Relaxed structures: SnGe5Si2

The Si and Sn atoms of SnGe5Si2 were arranged in different patterns on the sites that they share. All patterns used one cell of 16 atoms with 6 of these sites, and the atoms and the lattice relaxed.

SnGe5Si2 (P3m1), P3m1 order with 20% unlike pairs, relaxed in r2SCAN (VASP):
{"group": "P3m1", "cell": {"a": 4.036, "c": 13.286}, "sites": [["Ge", "1a", 0, 0, 0.102], ["Ge", "1a", 0, 0, 0.4035], ["Ge", "1a", 0, 0, 0.9188], ["Ge", "1b", "1/3", "2/3", 0.6411], ["Ge", "1c", "2/3", "1/3", 0.1634], ["Si", "1a", 0, 0, 0.5843], ["Si", "1c", "2/3", "1/3", 0.3459], ["Sn", "1b", "1/3", "2/3", 0.841]]}

SnGe5Si2 (P3m1), P3m1 order with 20% unlike pairs, relaxed in PBEsol (GPAW):
{"group": "P3m1", "cell": {"a": 4.037, "c": 13.293}, "sites": [["Ge", "1a", 0, 0, 0.641], ["Ge", "1b", "1/3", "2/3", 0.1022], ["Ge", "1b", "1/3", "2/3", 0.4035], ["Ge", "1b", "1/3", "2/3", 0.9187], ["Ge", "1c", "2/3", "1/3", 0.1636], ["Si", "1b", "1/3", "2/3", 0.5845], ["Si", "1c", "2/3", "1/3", 0.3463], ["Sn", "1a", 0, 0, 0.8402]]}

SnGe5Si2 (P3m1), P3m1 order with 20% unlike pairs, relaxed in AM05 (VASP):
{"group": "P3m1", "cell": {"a": 4.049, "c": 13.327}, "sites": [["Ge", "1a", 0, 0, 0.6408], ["Ge", "1b", "1/3", "2/3", 0.1638], ["Ge", "1c", "2/3", "1/3", 0.1023], ["Ge", "1c", "2/3", "1/3", 0.4035], ["Ge", "1c", "2/3", "1/3", 0.9186], ["Si", "1b", "1/3", "2/3", 0.3463], ["Si", "1c", "2/3", "1/3", 0.5844], ["Sn", "1a", 0, 0, 0.8404]]}

SnGe5Si2 (P3m1), P3m1 order with 20% unlike pairs, relaxed in SCAN (VASP):
{"group": "P3m1", "cell": {"a": 4.037, "c": 13.299}, "sites": [["Ge", "1a", 0, 0, 0.6409], ["Ge", "1b", "1/3", "2/3", 0.102], ["Ge", "1b", "1/3", "2/3", 0.4036], ["Ge", "1b", "1/3", "2/3", 0.9188], ["Ge", "1c", "2/3", "1/3", 0.1635], ["Si", "1b", "1/3", "2/3", 0.5845], ["Si", "1c", "2/3", "1/3", 0.3459], ["Sn", "1a", 0, 0, 0.8407]]}

SnGe5Si2 (P3m1), P3m1 order with 40% unlike pairs, relaxed in r2SCAN (VASP):
{"group": "P3m1", "cell": {"a": 4.031, "c": 13.308}, "sites": [["Ge", "1a", 0, 0, 0.0928], ["Ge", "1a", 0, 0, 0.3939], ["Ge", "1a", 0, 0, 0.9083], ["Ge", "1b", "1/3", "2/3", 0.6707], ["Ge", "1c", "2/3", "1/3", 0.1545], ["Si", "1b", "1/3", "2/3", 0.851], ["Si", "1c", "2/3", "1/3", 0.3367], ["Sn", "1a", 0, 0, 0.5922]]}

SnGe5Si2 (P3m1), P3m1 order with 40% unlike pairs, relaxed in PBEsol (GPAW):
{"group": "P3m1", "cell": {"a": 4.032, "c": 13.314}, "sites": [["Ge", "1a", 0, 0, 0.0932], ["Ge", "1a", 0, 0, 0.3938], ["Ge", "1a", 0, 0, 0.9084], ["Ge", "1b", "1/3", "2/3", 0.6705], ["Ge", "1c", "2/3", "1/3", 0.1546], ["Si", "1b", "1/3", "2/3", 0.8513], ["Si", "1c", "2/3", "1/3", 0.3368], ["Sn", "1a", 0, 0, 0.5914]]}

SnGe5Si2 (P3m1), P3m1 order with 30% unlike pairs, relaxed in r2SCAN (VASP):
{"group": "P3m1", "cell": {"a": 4.033, "c": 26.601}, "sites": [["Ge", "1a", 0, 0, 0.0482], ["Ge", "1a", 0, 0, 0.2864], ["Ge", "1a", 0, 0, 0.4556], ["Ge", "1a", 0, 0, 0.548], ["Ge", "1a", 0, 0, 0.8052], ["Ge", "1a", 0, 0, 0.9558], ["Ge", "1b", "1/3", "2/3", 0.1682], ["Ge", "1b", "1/3", "2/3", 0.6668], ["Ge", "1c", "2/3", "1/3", 0.425], ["Ge", "1c", "2/3", "1/3", 0.925], ["Si", "1a", 0, 0, 0.197], ["Si", "1b", "1/3", "2/3", 0.0768], ["Si", "1b", "1/3", "2/3", 0.5766], ["Si", "1c", "2/3", "1/3", 0.8339], ["Sn", "1a", 0, 0, 0.706], ["Sn", "1c", "2/3", "1/3", 0.3254]]}

SnGe5Si2 (P3m1), P3m1 order with 30% unlike pairs, relaxed in PBEsol (GPAW):
{"group": "P3m1", "cell": {"a": 4.035, "c": 26.608}, "sites": [["Ge", "1a", 0, 0, 0.0482], ["Ge", "1a", 0, 0, 0.2864], ["Ge", "1a", 0, 0, 0.4554], ["Ge", "1a", 0, 0, 0.548], ["Ge", "1a", 0, 0, 0.8053], ["Ge", "1a", 0, 0, 0.9557], ["Ge", "1b", "1/3", "2/3", 0.1682], ["Ge", "1b", "1/3", "2/3", 0.667], ["Ge", "1c", "2/3", "1/3", 0.4249], ["Ge", "1c", "2/3", "1/3", 0.925], ["Si", "1a", 0, 0, 0.1968], ["Si", "1b", "1/3", "2/3", 0.0767], ["Si", "1b", "1/3", "2/3", 0.5765], ["Si", "1c", "2/3", "1/3", 0.8338], ["Sn", "1a", 0, 0, 0.7064], ["Sn", "1c", "2/3", "1/3", 0.3257]]}

SnGe5Si2 (P3m1), P3m1 order with 10% unlike pairs, relaxed in r2SCAN (VASP):
{"group": "P3m1", "cell": {"a": 4.034, "c": 26.602}, "sites": [["Ge", "1a", 0, 0, 0.0572], ["Ge", "1a", 0, 0, 0.2961], ["Ge", "1a", 0, 0, 0.4467], ["Ge", "1a", 0, 0, 0.539], ["Ge", "1a", 0, 0, 0.7953], ["Ge", "1a", 0, 0, 0.9647], ["Ge", "1b", "1/3", "2/3", 0.1771], ["Ge", "1b", "1/3", "2/3", 0.6579], ["Ge", "1c", "2/3", "1/3", 0.4159], ["Ge", "1c", "2/3", "1/3", 0.9342], ["Si", "1a", 0, 0, 0.2059], ["Si", "1b", "1/3", "2/3", 0.0858], ["Si", "1b", "1/3", "2/3", 0.5676], ["Si", "1c", "2/3", "1/3", 0.3249], ["Sn", "1a", 0, 0, 0.6972], ["Sn", "1c", "2/3", "1/3", 0.8344]]}

SnGe5Si2 (P3m1), P3m1 order with 10% unlike pairs, relaxed in PBEsol (GPAW):
{"group": "P3m1", "cell": {"a": 4.035, "c": 26.616}, "sites": [["Ge", "1a", 0, 0, 0.0573], ["Ge", "1a", 0, 0, 0.2961], ["Ge", "1a", 0, 0, 0.4465], ["Ge", "1a", 0, 0, 0.5389], ["Ge", "1a", 0, 0, 0.7954], ["Ge", "1a", 0, 0, 0.9647], ["Ge", "1b", "1/3", "2/3", 0.1771], ["Ge", "1b", "1/3", "2/3", 0.658], ["Ge", "1c", "2/3", "1/3", 0.4158], ["Ge", "1c", "2/3", "1/3", 0.9342], ["Si", "1a", 0, 0, 0.2057], ["Si", "1b", "1/3", "2/3", 0.0858], ["Si", "1b", "1/3", "2/3", 0.5675], ["Si", "1c", "2/3", "1/3", 0.3246], ["Sn", "1a", 0, 0, 0.6976], ["Sn", "1c", "2/3", "1/3", 0.8349]]}

SnGe5Si2 (P3m1), P3m1 order with 10% unlike pairs, relaxed in AM05 (VASP):
{"group": "P3m1", "cell": {"a": 4.047, "c": 26.683}, "sites": [["Ge", "1a", 0, 0, 0.0576], ["Ge", "1a", 0, 0, 0.2961], ["Ge", "1a", 0, 0, 0.4464], ["Ge", "1a", 0, 0, 0.5389], ["Ge", "1a", 0, 0, 0.7953], ["Ge", "1a", 0, 0, 0.9649], ["Ge", "1b", "1/3", "2/3", 0.1773], ["Ge", "1b", "1/3", "2/3", 0.6578], ["Ge", "1c", "2/3", "1/3", 0.4157], ["Ge", "1c", "2/3", "1/3", 0.9344], ["Si", "1a", 0, 0, 0.2058], ["Si", "1b", "1/3", "2/3", 0.086], ["Si", "1b", "1/3", "2/3", 0.5674], ["Si", "1c", "2/3", "1/3", 0.3246], ["Sn", "1a", 0, 0, 0.6973], ["Sn", "1c", "2/3", "1/3", 0.8348]]}

SnGe5Si2 (P3m1), P3m1 order with 10% unlike pairs, relaxed in SCAN (VASP):
{"group": "P3m1", "cell": {"a": 4.034, "c": 26.628}, "sites": [["Ge", "1a", 0, 0, 0.0572], ["Ge", "1a", 0, 0, 0.2961], ["Ge", "1a", 0, 0, 0.4467], ["Ge", "1a", 0, 0, 0.539], ["Ge", "1a", 0, 0, 0.7953], ["Ge", "1a", 0, 0, 0.9647], ["Ge", "1b", "1/3", "2/3", 0.1771], ["Ge", "1b", "1/3", "2/3", 0.6579], ["Ge", "1c", "2/3", "1/3", 0.4159], ["Ge", "1c", "2/3", "1/3", 0.9342], ["Si", "1a", 0, 0, 0.2059], ["Si", "1b", "1/3", "2/3", 0.0858], ["Si", "1b", "1/3", "2/3", 0.5676], ["Si", "1c", "2/3", "1/3", 0.3249], ["Sn", "1a", 0, 0, 0.6973], ["Sn", "1c", "2/3", "1/3", 0.8345]]}
